Relaxed structures from a DFT study of Pd on Zr's site in ZrO2 (Pca21)

They can include metastable forms and reference structures, such as a clean host or a free molecule. Learned potentials proposed many of the starting structures, and made any amorphous part.

A periodic cell (O64PdZr31, charge +1, atomic moments summing to 0.9 μB), relaxed in r2SCAN:
96
Lattice="10.5722 0 0 5.2861 -10.1442 0 5.2861 0 -10.1948" pbc="T T T"
Zr 13.407 -6.211 -10.168
Zr 18.598 -6.263 -10.135
Pd 11.002 -8.925 -9.968
O 20.026 -9.92 -9.028
O 14.676 -9.955 -8.923
O 11.993 -5.262 -8.893
O 17.28 -5.236 -8.901
O 9.352 -4.857 -8.903
O 14.64 -4.864 -8.903
O 12.042 -0.153 -8.917
O 6.751 -0.113 -8.929
O 16.59 -7.918 -8.394
O 8.649 -7.219 -8.357
O 13.936 -7.241 -8.354
O 11.295 -2.863 -8.41
O 6.017 -2.838 -8.405
O 8.632 -2.154 -8.379
O 13.929 -2.144 -8.356
O 11.253 -7.953 -8.248
Zr 18.365 -8.929 -7.663
Zr 5.123 -1.166 -7.673
Zr 10.445 -1.176 -7.654
Zr 13.127 -8.929 -7.601
Zr 10.389 -6.185 -7.592
Zr 15.707 -6.243 -7.625
Zr 7.764 -3.863 -7.638
Zr 13.052 -3.857 -7.629
O 14.462 -9.951 -6.381
O 9.159 -9.944 -6.41
O 6.497 -5.241 -6.359
O 9.134 -4.874 -6.354
O 14.423 -4.876 -6.353
O 6.529 -0.185 -6.398
O 11.807 -0.176 -6.368
O 11.785 -5.229 -6.339
O 9.864 -2.193 -5.865
O 7.224 -7.947 -5.842
O 12.512 -7.944 -5.817
O 15.146 -7.265 -5.82
O 9.861 -7.247 -5.795
O 7.208 -2.875 -5.835
O 12.495 -2.859 -5.831
O 4.574 -2.173 -5.84
Zr 10.73 -8.963 -5.117
Zr 16.031 -8.963 -5.105
Zr 8.087 -6.264 -5.089
Zr 13.379 -6.244 -5.08
Zr 5.438 -3.861 -5.099
Zr 10.728 -3.856 -5.057
Zr 8.097 -1.185 -5.122
Zr 13.378 -1.171 -5.109
O 14.636 -9.956 -3.865
O 9.337 -9.948 -3.836
O 6.706 -5.259 -3.815
O 12.01 -5.264 -3.8
O 9.357 -4.911 -3.814
O 14.645 -4.886 -3.811
O 6.692 -0.214 -3.842
O 11.992 -0.207 -3.792
O 8.653 -2.24 -3.352
O 11.261 -7.959 -3.293
O 6.007 -7.948 -3.295
O 5.994 -2.891 -3.274
O 11.283 -2.897 -3.253
O 3.349 -2.215 -3.303
O 8.605 -7.264 -3.239
O 13.951 -7.275 -3.235
Zr 13.029 -8.995 -2.583
Zr 5.159 -6.253 -2.615
Zr 10.408 -6.269 -2.554
Zr 7.775 -3.885 -2.564
Zr 5.101 -1.191 -2.574
Zr 7.74 -8.974 -2.542
Zr 13.053 -3.901 -2.541
Zr 10.359 -1.168 -2.537
O 8.945 -0.002 -1.42
O 9.085 -10.004 -1.279
O 11.774 -5.264 -1.255
O 9.14 -4.887 -1.266
O 6.4 -0.178 -1.266
O 6.493 -5.324 -1.249
O 3.869 -5.04 -1.244
O 1.091 -0.097 -1.246
O 7.205 -2.902 -0.751
O 4.543 -2.252 -0.76
O 12.547 -7.95 -0.739
O 4.663 -7.511 -0.669
O 9.847 -7.278 -0.732
O 1.929 -2.874 -0.749
O 9.843 -2.228 -0.742
O 7.264 -7.987 -0.62
Zr 10.725 -8.96 -0.001
Zr 5.452 -3.905 -0.009
Zr 10.724 -3.88 -0.017
Zr 2.821 -1.217 -0.009
Zr 8.071 -1.19 -0.031

A periodic cell (O64PdZr31, charge +2), relaxed in r2SCAN:
96
Lattice="10.5722 0 0 5.2861 -10.1442 0 5.2861 0 -10.1948" pbc="T T T"
Zr 13.388 -6.241 -10.183
Zr 10.739 -3.925 -10.181
Zr 8.163 -1.219 -10.193
Zr 13.393 -1.179 -10.156
Zr 18.486 -6.27 -10.116
Pd 11.091 -9.109 -9.908
O 20.124 -10.052 -8.983
O 14.755 -9.968 -8.896
O 11.974 -5.288 -8.898
O 17.244 -5.2 -8.912
O 9.322 -4.874 -8.916
O 14.621 -4.868 -8.92
O 12.099 -0.116 -8.899
O 6.899 -0.192 -8.814
O 16.64 -7.851 -8.476
O 8.684 -7.274 -8.456
O 13.938 -7.246 -8.375
O 6.005 -2.855 -8.393
O 11.291 -2.872 -8.406
O 8.671 -2.181 -8.37
O 13.925 -2.18 -8.376
O 11.251 -8.007 -8.232
Zr 13.149 -8.912 -7.559
Zr 18.37 -8.908 -7.621
Zr 10.387 -6.225 -7.634
Zr 15.693 -6.231 -7.646
Zr 7.78 -3.859 -7.643
Zr 13.043 -3.878 -7.648
Zr 5.171 -1.202 -7.602
Zr 10.452 -1.191 -7.612
O 9.137 -9.96 -6.394
O 6.504 -5.241 -6.369
O 11.781 -5.249 -6.353
O 9.144 -4.876 -6.363
O 14.432 -4.861 -6.364
O 14.449 -9.967 -6.334
O 6.519 -0.178 -6.348
O 11.789 -0.157 -6.345
O 7.189 -7.916 -5.87
O 9.807 -7.263 -5.852
O 15.123 -7.275 -5.869
O 12.483 -2.854 -5.854
O 12.496 -7.938 -5.792
O 7.205 -2.857 -5.842
O 4.56 -2.172 -5.806
O 9.855 -2.192 -5.809
Zr 10.692 -8.96 -5.145
Zr 16.011 -8.944 -5.084
Zr 8.083 -6.243 -5.092
Zr 13.365 -6.218 -5.109
Zr 5.451 -3.86 -5.113
Zr 10.736 -3.882 -5.086
Zr 8.086 -1.183 -5.082
Zr 13.363 -1.179 -5.092
O 14.623 -9.956 -3.796
O 9.33 -9.937 -3.824
O 6.691 -5.24 -3.821
O 12.015 -5.234 -3.791
O 9.348 -4.871 -3.808
O 14.65 -4.849 -3.815
O 6.663 -0.175 -3.841
O 11.997 -0.173 -3.782
O 11.232 -7.904 -3.351
O 6.028 -7.925 -3.315
O 13.969 -7.254 -3.337
O 6.01 -2.867 -3.285
O 11.309 -2.859 -3.269
O 3.344 -2.198 -3.274
O 8.599 -7.242 -3.246
O 8.643 -2.169 -3.247
Zr 12.947 -8.877 -2.673
Zr 5.158 -6.226 -2.671
Zr 5.118 -1.179 -2.576
Zr 10.446 -1.178 -2.58
Zr 7.759 -8.95 -2.519
Zr 10.385 -6.233 -2.533
Zr 7.76 -3.855 -2.536
Zr 13.069 -3.902 -2.506
O 9.166 -9.987 -1.263
O 14.382 -9.578 -1.252
O 6.465 -5.324 -1.264
O 3.842 -5.213 -1.251
O 9.117 -4.858 -1.257
O 6.549 -0.2 -1.28
O 11.712 -5.193 -1.248
O 1.194 -0.206 -1.214
O 12.409 -7.849 -0.875
O 15.006 -8.289 -0.838
O 4.552 -2.298 -0.797
O 9.839 -2.086 -0.77
O 9.799 -7.284 -0.75
O 1.942 -2.891 -0.708
O 7.229 -2.904 -0.69
O 7.202 -8.001 -0.632
Zr 10.756 -8.958 -0.02
Zr 10.686 -3.818 -0.009

A periodic cell (O64PdZr31, charge -2), relaxed in r2SCAN:
96
Lattice="10.5722 0 0 5.2861 -10.1442 0 5.2861 0 -10.1948" pbc="T T T"
Zr 18.675 -6.262 -10.19
Zr 16.016 -3.875 -10.18
Zr 8.069 -1.162 -10.174
Zr 13.393 -1.163 -10.173
O 14.635 -9.97 -8.941
O 19.809 -10.017 -8.885
O 11.98 -5.288 -8.916
O 17.26 -5.277 -8.912
O 9.328 -4.866 -8.925
O 14.626 -4.911 -8.924
O 11.938 -0.226 -8.941
O 6.77 -0.294 -8.824
O 16.561 -7.977 -8.387
O 13.919 -7.283 -8.401
O 5.982 -2.899 -8.359
O 11.281 -2.908 -8.351
O 13.943 -2.259 -8.4
O 8.61 -7.232 -8.346
O 8.665 -2.222 -8.347
O 11.284 -7.978 -7.961
Zr 12.994 -8.977 -7.663
Zr 18.374 -8.995 -7.718
Zr 15.691 -6.277 -7.668
Zr 7.752 -3.901 -7.657
Zr 13.05 -3.908 -7.654
Zr 10.401 -1.189 -7.668
Zr 5.127 -1.1 -7.719
Zr 10.386 -6.288 -7.627
O 14.447 -9.969 -6.395
O 9.171 -9.929 -6.359
O 6.487 -5.262 -6.364
O 9.129 -4.878 -6.352
O 14.435 -4.883 -6.376
O 11.823 -0.207 -6.399
O 11.797 -5.281 -6.349
O 6.507 -0.21 -6.331
O 7.246 -7.957 -5.88
O 15.15 -7.258 -5.855
O 7.228 -2.881 -5.816
O 12.516 -2.891 -5.815
O 4.575 -2.177 -5.832
O 9.879 -2.183 -5.803
O 9.869 -7.204 -5.718
O 12.591 -8.022 -5.643
Zr 16.047 -8.954 -5.158
Zr 10.749 -8.937 -5.125
Zr 8.061 -6.272 -5.086
Zr 13.39 -6.256 -5.089
Zr 5.45 -3.865 -5.115
Zr 10.733 -3.896 -5.103
Zr 8.09 -1.166 -5.116
Zr 13.399 -1.182 -5.123
O 9.358 -9.949 -3.829
O 14.652 -9.925 -3.844
O 12.007 -5.254 -3.805
O 6.735 -5.2 -3.817
O 9.364 -4.867 -3.804
O 14.655 -4.877 -3.825
O 6.707 -0.19 -3.813
O 11.986 -0.157 -3.849
O 6.063 -7.84 -3.45
O 8.642 -7.252 -3.261
O 5.984 -2.861 -3.273
O 11.277 -2.875 -3.275
O 3.338 -2.178 -3.275
O 8.629 -2.175 -3.288
O 11.258 -7.96 -3.231
O 13.936 -7.239 -3.242
Zr 7.775 -8.966 -2.584
Zr 13.037 -8.947 -2.578
Zr 5.133 -6.245 -2.553
Zr 10.396 -1.18 -2.569
Zr 10.403 -6.244 -2.547
Zr 7.766 -3.861 -2.535
Zr 13.049 -3.872 -2.534
Zr 5.122 -1.17 -2.547
O 14.364 -9.991 -1.314
O 9.156 -9.933 -1.284
O 11.777 -5.258 -1.265
O 6.501 -5.235 -1.276
O 9.133 -4.886 -1.266
O 3.857 -4.846 -1.278
O 1.31 -0.352 -1.306
O 6.494 -0.181 -1.282
Pd 5.463 -8.89 -0.798
O 7.227 -7.937 -0.799
O 9.855 -2.208 -0.757
O 12.508 -7.959 -0.718
O 9.851 -7.256 -0.723
O 4.566 -7.132 -0.722
O 1.948 -2.921 -0.683
O 7.208 -2.879 -0.714
O 4.578 -2.178 -0.72
Zr 10.723 -8.967 -0.02
Zr 8.076 -6.259 -0.003
Zr 5.432 -3.884 -0.001

A periodic cell (O64PdZr31, charge -3, atomic moments summing to 1 μB), relaxed in r2SCAN:
96
Lattice="10.5722 0 0 5.2861 -10.1442 0 5.2861 0 -10.1948" pbc="T T T"
Zr 16.042 -3.898 -10.177
Zr 8.096 -1.174 -10.189
Zr 13.379 -1.195 -10.168
O 14.647 -9.976 -8.942
O 19.819 -10.025 -8.903
O 11.983 -5.303 -8.908
O 17.269 -5.287 -8.896
O 9.336 -4.863 -8.916
O 14.641 -4.907 -8.908
O 11.946 -0.23 -8.942
O 6.78 -0.299 -8.837
O 16.571 -7.988 -8.368
O 13.924 -7.287 -8.384
O 11.302 -2.91 -8.359
O 13.95 -2.262 -8.366
O 8.624 -7.232 -8.332
O 5.994 -2.908 -8.342
O 8.677 -2.229 -8.33
O 11.28 -8.004 -7.909
Zr 13.009 -8.993 -7.665
Zr 18.389 -9 -7.728
Zr 15.702 -6.284 -7.661
Zr 10.41 -1.198 -7.672
Zr 5.142 -1.109 -7.729
Zr 10.394 -6.292 -7.619
Zr 7.762 -3.908 -7.647
Zr 13.06 -3.923 -7.644
O 14.465 -9.977 -6.402
O 9.19 -9.937 -6.372
O 6.494 -5.273 -6.354
O 14.445 -4.892 -6.365
O 11.843 -0.22 -6.41
O 11.808 -5.289 -6.34
O 9.139 -4.896 -6.347
O 6.526 -0.228 -6.334
O 7.271 -7.973 -5.885
O 15.166 -7.266 -5.848
O 7.245 -2.896 -5.803
O 12.531 -2.902 -5.802
O 4.593 -2.182 -5.82
O 9.899 -2.195 -5.813
O 9.888 -7.209 -5.7
O 12.615 -8.041 -5.623
Zr 16.067 -8.969 -5.162
Zr 10.766 -8.947 -5.126
Zr 8.072 -6.294 -5.065
Zr 13.411 -6.269 -5.075
Zr 5.46 -3.876 -5.098
Zr 10.745 -3.899 -5.087
Zr 8.115 -1.178 -5.112
Zr 13.411 -1.181 -5.121
O 14.667 -9.929 -3.857
O 11.986 -0.16 -3.869
O 9.362 -9.958 -3.837
O 12.021 -5.266 -3.802
O 6.757 -5.202 -3.813
O 9.382 -4.885 -3.803
O 14.672 -4.899 -3.817
O 6.719 -0.212 -3.813
O 6.087 -7.834 -3.472
O 5.998 -2.868 -3.261
O 11.287 -2.888 -3.26
O 3.354 -2.187 -3.278
O 8.66 -2.207 -3.314
O 11.269 -7.982 -3.223
O 8.662 -7.265 -3.248
O 13.945 -7.248 -3.222
Zr 13.054 -8.973 -2.568
Zr 5.131 -1.163 -2.551
Zr 7.746 -8.975 -2.543
Zr 5.143 -6.282 -2.511
Zr 10.419 -6.265 -2.545
Zr 7.79 -3.874 -2.544
Zr 13.06 -3.876 -2.531
Zr 10.413 -1.162 -2.533
O 14.275 -10.139 -1.377
O 1.426 -0.462 -1.367
O 9.193 -9.918 -1.282
O 11.81 -5.279 -1.268
O 6.526 -5.235 -1.273
O 9.162 -4.885 -1.269
O 3.881 -4.801 -1.281
O 6.469 -0.189 -1.273
Pd 5.438 -8.948 -0.757
O 7.337 -7.909 -0.808
O 12.55 -7.989 -0.703
O 9.925 -7.224 -0.692
O 4.574 -7.055 -0.69
O 7.226 -2.899 -0.716
O 4.601 -2.176 -0.71
O 9.888 -2.225 -0.721
O 1.98 -2.968 -0.647
Zr 10.732 -8.966 -0.023
Zr 8.094 -6.267 -0.009
Zr 13.413 -6.259 -0.007
Zr 5.441 -3.9 -0.006

A periodic cell (O128PdZr63, charge -2), relaxed in r2SCAN:
192
Lattice="0 10.1442 10.1948 0 10.1442 -10.1948 -10.5722 10.1442 0" pbc="T T T"
O -1.248 10.429 -9.017
O -3.874 15.023 -8.929
O -6.508 15.421 -8.93
O -7.237 18.129 -8.352
O -1.937 13.071 -8.303
Zr -0.156 9.056 -7.752
Zr -2.798 11.322 -7.707
Zr -5.453 14.041 -7.667
Zr -8.096 16.419 -7.656
O -9.944 22.337 -7.468
O -1.394 10.351 -6.434
O -4.075 15.033 -6.38
O -6.717 15.395 -6.381
O -9.28 19.991 -6.399
O -0.696 7.968 -5.859
O -3.325 12.323 -5.814
O -5.983 13.029 -5.828
O -8.606 17.361 -5.788
O -3.351 17.405 -5.847
O -5.986 18.099 -5.839
O -0.701 13.16 -5.572
O -8.429 22.345 -5.506
Zr -10.342 21.529 -5.22
Zr -2.443 8.984 -5.149
Zr -5.112 11.327 -5.127
Zr -7.771 14.028 -5.099
Zr -2.514 14.04 -5.074
Zr -10.415 16.418 -5.111
Zr -5.127 16.404 -5.113
Zr -7.765 19.099 -5.123
O -3.856 9.953 -3.855
O -1.213 10.373 -3.891
O -9.167 20.089 -3.854
O -1.204 5.251 -3.826
O -6.502 10.32 -3.848
O -9.139 15.025 -3.82
O -3.88 15.047 -3.815
O -6.504 15.405 -3.829
O -1.228 15.425 -3.816
O -3.858 20.095 -3.844
O -6.506 20.481 -3.843
O -9.137 25.181 -3.803
O -1.924 7.968 -3.313
O -4.587 12.327 -3.285
O -7.22 13.017 -3.272
O -9.869 17.409 -3.277
O -4.584 17.419 -3.291
O -7.232 18.103 -3.272
O -1.92 18.069 -3.343
O -1.998 13.081 -3.186
O -9.898 22.456 -3.225
O -7.216 23.225 -3.188
Zr -2.781 6.258 -2.572
Zr -5.432 8.968 -2.584
Zr -0.159 8.995 -2.611
Zr -8.128 11.278 -2.561
Zr -2.797 11.325 -2.586
Zr -5.467 14.024 -2.559
Zr -0.174 14.03 -2.568
Zr -8.1 16.399 -2.563
Zr -2.801 16.418 -2.563
Zr -5.458 19.115 -2.571
Zr -8.109 21.485 -2.61
Zr -0.155 3.837 -2.539
O -1.562 20.308 -1.431
O -1.423 5.251 -1.282
O -4.036 9.946 -1.302
O -1.409 10.337 -1.316
O -6.633 10.377 -1.298
O -9.354 15.034 -1.271
O -4.079 15.025 -1.275
O -6.721 15.402 -1.282
O -1.431 15.411 -1.272
O -9.352 20.097 -1.307
O -4.133 20.121 -1.29
O -6.738 20.486 -1.298
O -9.358 25.155 -1.276
O -0.706 7.95 -0.754
O -5.986 7.962 -0.757
O -8.649 12.331 -0.76
O -0.715 2.896 -0.72
O -3.343 7.264 -0.745
O -3.349 12.327 -0.726
O -6.003 13.041 -0.703
O -0.703 13.04 -0.709
O -8.64 17.394 -0.722
O -3.362 17.413 -0.749
O -6 18.097 -0.737
O -0.689 18.083 -0.727
O -8.622 22.469 -0.722
O -3.35 22.464 -0.721
O -5.974 23.199 -0.707
O -8.581 27.474 -0.666
Zr -7.757 8.993 -0.054
Zr -2.447 3.865 -0.001
Zr -5.117 6.254 -0.027
Zr -2.466 8.963 -0.04
Zr -5.114 11.322 -0.031
Zr -7.791 14.023 -0.016
Zr -2.483 14.038 -0.022
Zr -10.431 16.387 -0.013
Zr -5.126 16.397 -0.02
Zr -7.771 19.1 -0.035
Zr -2.481 19.133 -0.044
Zr -10.398 21.478 -0.04
Zr -5.142 21.479 -0.023
Zr -7.768 24.186 -0.026
Zr -10.393 26.551 -0.008
Pd -10.276 11.544 0.181
O -3.853 9.962 1.248
O -9.167 10.078 1.207
O -6.495 10.325 1.248
O -1.214 10.335 1.235
O -9.151 20.093 1.239
O -3.882 20.093 1.247
O -1.24 5.283 1.267
O -9.186 14.959 1.301
O -3.857 15.04 1.266
O -6.519 15.397 1.265
O -1.216 15.419 1.276
O -6.514 20.47 1.254
O -9.144 25.171 1.283
O -4.578 7.265 1.795
O -1.937 7.958 1.797
O -4.599 12.335 1.827
O -7.285 13.032 1.849
O -1.944 13.036 1.815
O -9.861 17.385 1.811
O -4.575 17.403 1.81
O -7.224 18.086 1.816
O -1.924 18.146 1.814
O -9.868 22.472 1.808
O -4.579 22.476 1.822
O -7.217 23.173 1.805
O -9.857 27.589 1.819
Zr -2.805 6.248 2.52
Zr -5.443 8.965 2.517
Zr -0.162 8.955 2.504
Zr -2.804 11.331 2.519
Zr -5.449 14.041 2.538
Zr -0.159 14.038 2.53
Zr -8.1 16.379 2.537
Zr -2.788 16.426 2.527
Zr -5.448 19.106 2.516
Zr -8.091 21.471 2.509
Zr -0.187 3.876 2.643
Zr -8.081 11.319 2.592
O -1.425 5.266 3.821
O -4.056 9.958 3.8
O -6.67 10.333 3.805
O -1.415 10.324 3.773
O -4.059 15.039 3.805
O -6.695 15.417 3.815
O -1.427 15.412 3.816
O -9.344 20.096 3.767
O -4.048 20.104 3.79
O -6.701 20.481 3.796
O -9.369 25.175 3.822
O -9.326 15.013 3.866
O -0.693 7.95 4.333
O -0.707 13.03 4.346
O -8.626 22.484 4.328
O -3.332 12.328 4.36
O -5.95 13.056 4.375
O -8.629 17.404 4.358
O -3.34 17.417 4.354
O -5.974 18.107 4.354
Zr -10.403 21.46 5.04
Zr -2.465 8.955 5.069
Zr -5.109 11.328 5.073
Zr -7.732 14.043 5.137
Zr -2.468 14.034 5.079
Zr -10.405 16.412 5.116
Zr -5.108 16.409 5.077
Zr -7.757 19.107 5.063
O -1.209 10.344 6.306
O -9.154 20.123 6.281
O -3.842 15.038 6.357
O -6.48 15.406 6.364
O -4.591 12.335 6.904
O -1.936 13.025 6.904
O -9.855 17.411 6.927
O -4.563 17.404 6.91
O -7.204 18.091 6.888
O -9.852 22.474 6.863
Zr -2.799 11.314 7.625
Zr -5.423 14.038 7.642
Zr -0.154 9.007 7.662
Zr -8.088 16.419 7.656
O -9.129 19.857 8.752
O -4.046 15.034 8.91
O -6.689 15.408 8.91

A periodic cell (O128PdZr63), relaxed in r2SCAN:
192
Lattice="0 10.1442 10.1948 0 10.1442 -10.1948 -10.5722 10.1442 0" pbc="T T T"
O -1.129 10.374 -9.017
O -3.856 15.019 -8.927
O -6.503 15.412 -8.913
O -7.243 18.129 -8.372
O -1.941 13.063 -8.323
Zr -0.163 8.976 -7.676
Zr -2.791 11.344 -7.664
Zr -5.448 14.036 -7.646
Zr -8.092 16.402 -7.642
O -1.416 10.336 -6.405
O -4.074 15.031 -6.37
O -6.721 15.398 -6.364
O -9.336 20.095 -6.386
O -0.703 7.96 -5.828
O -3.347 12.327 -5.824
O -5.994 13.028 -5.81
O -0.707 13.043 -5.793
O -8.641 17.397 -5.818
O -3.37 17.415 -5.846
O -6.005 18.091 -5.837
O -8.633 22.485 -5.817
Zr -2.474 8.961 -5.116
Zr -5.124 11.324 -5.104
Zr -7.775 14.027 -5.09
Zr -2.488 14.025 -5.093
Zr -10.422 16.398 -5.087
Zr -5.128 16.4 -5.101
Zr -7.774 19.095 -5.103
Zr -10.408 21.474 -5.118
O -1.204 5.24 -3.794
O -3.862 9.947 -3.824
O -6.507 10.335 -3.815
O -1.222 10.33 -3.844
O -9.147 15.023 -3.809
O -3.862 15.028 -3.82
O -6.505 15.394 -3.818
O -1.215 15.382 -3.814
O -9.156 20.098 -3.831
O -3.863 20.087 -3.821
O -6.51 20.473 -3.819
O -9.145 25.172 -3.809
O -1.934 7.939 -3.289
O -4.584 12.33 -3.274
O -1.947 13.021 -3.262
O -9.862 17.403 -3.27
O -4.588 17.402 -3.278
O -7.231 18.091 -3.283
O -1.926 18.053 -3.343
O -9.876 22.469 -3.278
O -7.231 23.172 -3.276
O -7.241 13.025 -3.24
Zr -5.444 8.951 -2.56
Zr -0.171 8.957 -2.566
Zr -2.811 11.322 -2.558
Zr -5.453 14.027 -2.553
Zr -0.166 14.022 -2.551
Zr -8.092 16.395 -2.557
Zr -2.803 16.398 -2.561
Zr -5.46 19.103 -2.551
Zr -8.1 21.47 -2.559
Zr -0.143 3.829 -2.516
Zr -2.787 6.232 -2.541
Zr -8.117 11.31 -2.54
O -1.606 20.289 -1.407
O -4.08 9.955 -1.272
O -6.725 10.311 -1.273
O -1.435 10.317 -1.286
O -9.334 15.015 -1.258
O -4.076 15.016 -1.267
O -6.701 15.413 -1.269
O -1.436 15.389 -1.269
O -9.374 20.095 -1.275
O -4.156 20.114 -1.261
O -6.753 20.472 -1.266
O -9.359 25.176 -1.266
O -1.412 5.177 -1.246
O -3.366 17.411 -0.754
O -0.634 2.784 -0.662
O -3.344 7.247 -0.728
O -5.992 7.948 -0.722
O -0.722 7.925 -0.746
O -3.359 12.332 -0.726
O -6.021 13.018 -0.724
O -0.716 13.022 -0.722
O -8.643 17.397 -0.725
O -6.013 18.091 -0.725
O -0.725 18.054 -0.735
O -8.646 22.485 -0.732
O -3.351 22.461 -0.716
O -6.001 23.174 -0.731
O -8.644 27.575 -0.747
O -8.598 12.302 -0.627
Zr -2.45 3.824 0.022
Zr -5.115 6.234 -0.017
Zr -7.753 8.948 -0.015
Zr -2.486 8.954 -0.012
Zr -5.124 11.329 -0.004
Zr -2.488 14.031 -0.004
Zr -7.75 14.076 0.017
Zr -10.407 16.393 -0.004
Zr -5.116 16.407 -0.017
Zr -7.776 19.097 -0.004
Zr -2.494 19.112 -0.024
Zr -10.412 21.472 -0.012
Zr -5.144 21.476 0
Zr -7.772 24.181 -0.006
Zr -10.415 26.543 -0.01
Pd -10.156 11.392 0.227
O -1.217 5.282 1.294
O -9.121 10.015 1.269
O -3.855 9.96 1.274
O -6.488 10.34 1.286
O -1.218 10.331 1.259
O -9.15 15.027 1.298
O -3.855 15.043 1.282
O -6.503 15.41 1.278
O -1.216 15.42 1.286
O -9.144 20.108 1.275
O -3.834 20.12 1.279
O -6.496 20.467 1.281
O -9.142 25.179 1.288
O -4.586 7.26 1.81
O -1.939 7.959 1.814
O -4.579 12.346 1.816
O -1.934 13.033 1.824
O -7.223 13.051 1.846
O -9.857 17.414 1.812
O -4.562 17.42 1.809
O -7.217 18.101 1.834
O -1.927 18.139 1.842
O -9.862 22.482 1.821
O -4.574 22.485 1.83
O -7.214 23.166 1.814
O -9.847 27.579 1.803
O -9.894 12.336 1.957
Zr -2.815 6.259 2.535
Zr -5.435 8.958 2.543
Zr -0.165 8.964 2.533
Zr -2.804 11.333 2.539
Zr -0.16 14.034 2.547
Zr -5.435 19.109 2.546
Zr -8.087 21.474 2.543
Zr -0.184 3.95 2.58
Zr -8.029 11.352 2.586
Zr -5.433 14.044 2.555
Zr -8.094 16.417 2.562
Zr -2.796 16.413 2.55
O -1.441 5.268 3.838
O -4.069 9.966 3.821
O -6.701 10.331 3.836
O -1.423 10.334 3.801
O -4.065 15.039 3.829
O -9.364 15.051 3.85
O -6.709 15.41 3.829
O -1.427 15.404 3.84
O -9.35 20.098 3.825
O -4.059 20.104 3.822
O -6.704 20.479 3.825
O -9.361 25.177 3.833
O -0.709 7.954 4.341
O -3.35 12.338 4.371
O -6 13.021 4.364
O -0.705 13.02 4.368
O -8.635 17.413 4.384
O -3.352 17.413 4.366
O -5.986 18.102 4.374
O -8.631 22.477 4.363
Zr -2.477 8.959 5.079
Zr -5.119 11.33 5.101
Zr -7.764 14.048 5.104
Zr -2.469 14.026 5.11
Zr -10.425 16.428 5.127
Zr -5.115 16.405 5.102
Zr -7.762 19.113 5.095
Zr -10.409 21.462 5.082
O -1.212 10.329 6.334
O -3.85 15.029 6.376
O -6.5 15.401 6.373
O -9.142 20.085 6.389
O -4.593 12.337 6.911
O -1.924 13.013 6.934
O -9.867 17.405 6.932
O -4.567 17.393 6.931
O -7.209 18.092 6.914
O -9.845 22.472 6.899
Zr -2.81 11.31 7.647
Zr -5.445 14.031 7.641
Zr -8.098 16.405 7.639
Zr -0.199 8.987 7.667
O -4.065 15.016 8.918
O -6.715 15.406 8.925
O -9.436 20.17 8.934
